Relaxed structures: In2Al2PSb3

The amount of Cd in In2Al2PSb3 was varied, by putting it in place of one Al atom (next to 4 Sb) in cells of 32 and 16 atoms. In each cell the atoms and the lattice relaxed.

Cd substituting for Al (next to 4 Sb) in In2Al2PSb3 (P3m1), 12.5% Cd, relaxed in PBEsol (VASP):
{"group": "P3m1", "cell": {"a": 8.712, "c": 14.45}, "sites": [["Al", "1a", 0, 0, 0.5182], ["Al", "3d", 0.0037, 0.5019, 0.992], ["Al", "3d", 0.5012, 0.0023, 0.5171], ["Cd", "1a", 0, 0, 0.9944], ["In", "1c", "2/3", "1/3", 0.2555], ["In", "1c", "2/3", "1/3", 0.7368], ["In", "3d", 0.1666, 0.3332, 0.2619], ["In", "3d", 0.1679, 0.3357, 0.7344], ["P", "1a", 0, 0, 0.6827], ["P", "3d", 0.501, 0.0021, 0.681], ["Sb", "1a", 0, 0, 0.1834], ["Sb", "1c", "2/3", "1/3", 0.4501], ["Sb", "1c", "2/3", "1/3", 0.9338], ["Sb", "3d", 0.003, 0.5015, 0.178], ["Sb", "3d", 0.1673, 0.3345, 0.4551], ["Sb", "3d", 0.1698, 0.3397, 0.9288]]}

Cd substituting for Al (next to 4 Sb) in In2Al2PSb3 (P3m1), 25% Cd, relaxed in PBEsol (VASP):
16
Lattice="4.342 0 0 -2.171 3.7603 0 0 0 29.2708" pbc="T T T"
Sb 0 2.507 2.76
In 2.171 1.253 3.957
Sb 2.171 1.253 6.763
Al 0 2.507 7.681
P 0 2.507 10.061
In 2.171 1.253 10.824
Sb 2.171 1.253 13.659
Al 0 2.507 14.551
Sb 0 2.507 17.217
In 2.171 1.253 18.367
Sb 2.171 1.253 21.159
Al 0 2.507 22.084
P 0 2.507 24.453
In 2.171 1.253 25.252
Sb 2.171 1.253 28.06
Cd 0 2.507 29.264
